Relaxed structures: ZrFe4P2

In ZrFe4P2, one P atom in 8 was replaced by O or As. All runs used one cell of 28 atoms, in which the atoms and the lattice relaxed.

ZrFe4P2 (P42/mnm), spin-polarized, relaxed in PBEsol:
{"group": "P4_2/mnm", "cell": {"a": 6.809, "c": 3.511}, "sites": [["Fe", "8i", 0.0781, 0.3437, 0.5], ["P", "4f", 0.2227, 0.7773, 0.5], ["Zr", "2a", 0, 0, 0]]}

ZrFe4P2 (P42/mnm), spin-polarized, relaxed in HSE06 (doubtful):
{"group": "P4_2/mnm", "cell": {"a": 7.277, "c": 3.554}, "sites": [["Fe", "8i", 0.0875, 0.3382, 0.5], ["P", "4f", 0.2036, 0.7964, 0.5], ["Zr", "2a", 0, 0, 0]]}

O substituting for P in ZrFe4P2 (P42/mnm), 1 in 8, spin-polarized, relaxed in HSE06 (doubtful):
{"group": "Imm2", "cell": {"a": 6.936, "b": 10.201, "c": 10.682}, "sites": [["Fe", "4d", 0, 0.2008, 0.6368], ["Fe", "4d", 0, 0.214, 0.3748], ["Fe", "4d", 0, 0.2877, 0.8758], ["Fe", "4d", 0, 0.2924, 0.1303], ["Fe", "8e", 0.2459, 0.1235, 0.8005], ["Fe", "8e", 0.249, 0.1288, 0.2121], ["O", "2a", 0, 0, 0.6076], ["P", "2a", 0, 0, 0.2979], ["P", "2b", 0, 0.5, 0.2149], ["P", "2b", 0, 0.5, 0.7942], ["P", "8e", 0.2495, 0.2903, 0.506], ["Zr", "2a", 0, 0, 0.0113], ["Zr", "2b", 0, 0.5, 0.5056], ["Zr", "4c", 0.2476, 0, 0.495]]}

As substituting for P in ZrFe4P2 (P42/mnm), 1 in 8, spin-polarized, relaxed in PBEsol:
{"group": "Imm2", "cell": {"a": 7.154, "b": 9.656, "c": 9.617}, "sites": [["As", "2a", 0, 0, 0.2821], ["Fe", "4d", 0, 0.2117, 0.6294], ["Fe", "4d", 0, 0.2208, 0.3716], ["Fe", "4d", 0, 0.2862, 0.8699], ["Fe", "4d", 0, 0.2879, 0.1303], ["Fe", "8e", 0.2443, 0.367, 0.7117], ["Fe", "8e", 0.2487, 0.1291, 0.787], ["P", "2a", 0, 0, 0.7177], ["P", "2b", 0, 0.5, 0.2205], ["P", "2b", 0, 0.5, 0.7816], ["P", "8e", 0.2488, 0.2194, 0.9998], ["Zr", "2a", 0, 0, 0.9969], ["Zr", "2b", 0, 0.5, 0.5011], ["Zr", "4c", 0.2459, 0.5, 0.002]]}
